Trigonal GeBi2Sb2S7 from first principles

GeBi2Sb2S7 was built from GeBi2Sb2Te7 (P3m1; itself made from GeSb4Te7 by substitution) by replacing Te by S.

rVV10: plane-wave DFT (our DFT code), gave the structure
HSE06@PBE: hybrid DFT (GPAW), at the rVV10 geometry
MS2: meta-GGA DFT (GPAW), at the rVV10 geometry

Computing times, on virtual CPUs of a shared Intel Xeon (Granite Rapids) server
Method | k-points | One run
rVV10 (our DFT code) | 7×7×1 | not given
MS2 (GPAW) | 7×7×1 | 5 min on 4 CPUs
HSE06@PBE (GPAW) | 4×4×1 | 3.1 min on 2 CPUs
One run is the wall time to compute the 12-atom cell from scratch, at fixed geometry with those k-points, plus any analysis of its bands, orbitals and charges, which differs between methods.

The HSE06@PBE k-mesh misses a band edge, which was reached by a step of 0.12 eV along the rVV10 bands. Spin-orbit coupling is left out of the properties listed below, though the crystal holds Bi. The formation energy's elemental references include the S8 molecule. The geometry comes from the rVV10 functional, which tends to make lattice constants too large, by up to about 3%.

The crystal is trigonal (P3m1). Its primitive cell in extended XYZ format, in Å:
12
Lattice="2.0037 -3.4705 0 -4.0074 0 0 0 0 -21.6981" pbc="T T T"
Ge 0 0 -10.924
Sb -2.004 -1.157 -14.313
Sb -2.004 -1.157 -19.769
S -2.004 -1.157 -3.321
S 0 -2.314 -18.348
S 0 0 -5.944
S 0 -2.314 -12.463
S -2.004 -1.157 -9.377
S 0 0 -21.596
S 0 0 -15.727
Bi 0 -2.314 -1.819
Bi 0 -2.314 -7.437

Property | Method and value
Band gap (eV) | rVV10 gives 0.47, HSE06@PBE gives 0.95, MS2 gives 0.59
Formation energy (eV/atom) | rVV10 gives −0.417
Volume per atom (Å³) | rVV10 gives 25.15
Harmonic-mean electron mass (m_e) | rVV10 gives 0.219
Harmonic-mean hole mass (m_e) | rVV10 gives 0.41

In rVV10 the gap is direct; the valence edge is mainly S p; the conduction edge is mainly Sb p, Bi p and S s. LDA in the program VASP disagrees on the band gap, giving 0.16 eV.

At 0 K, rVV10 finds it unstable, with imaginary vibration at the zone centre (down to 46i cm⁻¹).